Relaxed structures: LiMn4O8

In LiMn4O8, every Li atom was replaced by Na, Cu or Ag. Each began in the structure of LiMn4O8, and the atoms and the lattice relaxed within its symmetry.

LiMn4O8 (R-3m), spin-polarized, unstable to distortion according to a learned potential, relaxed in PBEsol (VASP):
{"group": "R-3m", "cell": {"a": 5.639, "c": 14.884}, "sites": [["Li", "3b", 0, 0, 0.5], ["Mn", "3a", 0, 0, 0], ["Mn", "9e", 0, 0.5, 0], ["O", "6c", 0, 0, 0.2684], ["O", "18h", 0.004, 0.502, 0.2661]]}

CuMn4O8 (R-3m), held on the lattice of LiMn4O8, spin-polarized, relaxed in PBEsol (VASP):
{"group": "R-3m", "cell": {"a": 5.638, "c": 14.865}, "sites": [["Cu", "3b", 0, 0, 0.5], ["Mn", "3a", 0, 0, 0], ["Mn", "9e", 0, 0.5, 0], ["O", "6c", 0, 0, 0.268], ["O", "18h", 0.0073, 0.5036, 0.2649]]}
